Relaxed structures: NpSi3

In NpSi3, one Np atom in 8 was replaced by Ti or Hf. All runs used one cell of 32 atoms, in which the atoms and the lattice relaxed.

Ti substituting for Np in NpSi3 (P4/mmm), 1 in 8, spin-polarized, relaxed in PBEsol (our DFT code):
{"group": "I4/mmm", "cell": {"a": 7.913, "c": 15.612}, "sites": [["Np", "2b", 0, 0, 0.5], ["Np", "4c", 0, 0.5, 0], ["Np", "4d", 0, 0.5, 0.25], ["Np", "4e", 0, 0, 0.2489], ["Si", "8f", 0.25, 0.25, 0.25], ["Si", "8h", 0.2459, 0.2459, 0], ["Si", "16n", 0, 0.2455, 0.1229], ["Si", "16n", 0, 0.2506, 0.3747], ["Ti", "2a", 0, 0, 0]]}

Ti substituting for Np in NpSi3 (P4/mmm), 1 in 8, spin-polarized, relaxed in GAM (VASP):
{"group": "I4/mmm", "cell": {"a": 7.724, "c": 15.272}, "sites": [["Np", "2b", 0, 0, 0.5], ["Np", "4c", 0, 0.5, 0], ["Np", "4d", 0, 0.5, 0.25], ["Np", "4e", 0, 0, 0.2502], ["Si", "8f", 0.25, 0.25, 0.25], ["Si", "8h", 0.2462, 0.2462, 0], ["Si", "16n", 0, 0.2454, 0.1229], ["Si", "16n", 0, 0.2507, 0.3751], ["Ti", "2a", 0, 0, 0]]}

Ti substituting for Np in NpSi3 (P4/mmm), 1 in 8, spin-polarized, relaxed in r2SCAN (our DFT code):
{"group": "I4/mmm", "cell": {"a": 8.069, "c": 15.793}, "sites": [["Np", "2b", 0, 0, 0.5], ["Np", "4c", 0, 0.5, 0], ["Np", "4d", 0, 0.5, 0.25], ["Np", "4e", 0, 0, 0.2492], ["Si", "8f", 0.25, 0.25, 0.25], ["Si", "8h", 0.2464, 0.2464, 0], ["Si", "16n", 0, 0.2443, 0.1219], ["Si", "16n", 0, 0.2496, 0.3746], ["Ti", "2a", 0, 0, 0]]}

Hf substituting for Np in NpSi3 (P4/mmm), 1 in 8, spin-polarized, relaxed in PBEsol (our DFT code):
{"group": "I4/mmm", "cell": {"a": 7.938, "c": 15.675}, "sites": [["Hf", "2a", 0, 0, 0], ["Np", "2b", 0, 0, 0.5], ["Np", "4c", 0, 0.5, 0], ["Np", "4d", 0, 0.5, 0.25], ["Np", "4e", 0, 0, 0.2488], ["Si", "8f", 0.25, 0.25, 0.25], ["Si", "8h", 0.2498, 0.2498, 0], ["Si", "16n", 0, 0.2491, 0.1249], ["Si", "16n", 0, 0.2502, 0.3746]]}

Hf substituting for Np in NpSi3 (P4/mmm), 1 in 8, spin-polarized, relaxed in GAM (VASP) (doubtful):
{"group": "I4/mmm", "cell": {"a": 7.749, "c": 15.328}, "sites": [["Hf", "2a", 0, 0, 0], ["Np", "2b", 0, 0, 0.5], ["Np", "4c", 0, 0.5, 0], ["Np", "4d", 0, 0.5, 0.25], ["Np", "4e", 0, 0, 0.2498], ["Si", "8f", 0.25, 0.25, 0.25], ["Si", "8h", 0.2497, 0.2497, 0], ["Si", "16n", 0, 0.2489, 0.1246], ["Si", "16n", 0, 0.2503, 0.3749]]}
